Relaxed structures: ScAs

The outermost plane of Sc on both faces of a (001) film of ScAs was replaced by Ti, Y or Lu. The film has 10 atoms in its cell. They relaxed, at the in-plane lattice that an earlier step gave it.

A (001) film of ScAs, about 14 Å thick, relaxed in PBEsol:
10
Lattice="3.8258 0 0 0 3.8258 0 0 0 23.8249" pbc="T T F"
As 0 0 6.405
Sc 1.913 1.913 6.603
Sc 0 0 9.195
As 1.913 1.913 9.222
As 0 0 11.912
Sc 1.913 1.913 11.912
Sc 0 0 14.63
As 1.913 1.913 14.603
Sc 1.913 1.913 17.222
As 0 0 17.42

A (001) film of ScAs, about 14 Å thick, with Ti for the outermost Sc, relaxed in PBEsol:
10
Lattice="3.8258 0 0 0 3.8258 0 0 0 24.0149" pbc="T T F"
As 0 0 6.586
Ti 1.913 1.913 6.909
Sc 0 0 9.344
As 1.913 1.913 9.33
As 0 0 12.007
Sc 1.913 1.913 12.007
Sc 0 0 14.671
As 1.913 1.913 14.685
Ti 1.913 1.913 17.106
As 0 0 17.429

A (001) film of ScAs, about 14 Å thick, with Y for the outermost Sc, relaxed in PBEsol:
10
Lattice="3.8258 0 0 0 3.8258 0 0 0 24.0149" pbc="T T F"
As 0 0 6.389
Y 1.913 1.913 6.563
Sc 0 0 9.283
As 1.913 1.913 9.327
As 0 0 12.007
Sc 1.913 1.913 12.007
Sc 0 0 14.732
As 1.913 1.913 14.688
Y 1.913 1.913 17.452
As 0 0 17.626

A (001) film of ScAs, about 14 Å thick, with Lu for the outermost Sc, relaxed in PBEsol:
10
Lattice="3.8258 0 0 0 3.8258 0 0 0 24.0149" pbc="T T F"
As 0 0 6.419
Lu 1.913 1.913 6.623
Sc 0 0 9.288
As 1.913 1.913 9.325
As 0 0 12.007
Sc 1.913 1.913 12.007
Sc 0 0 14.727
As 1.913 1.913 14.69
Lu 1.913 1.913 17.392
As 0 0 17.596
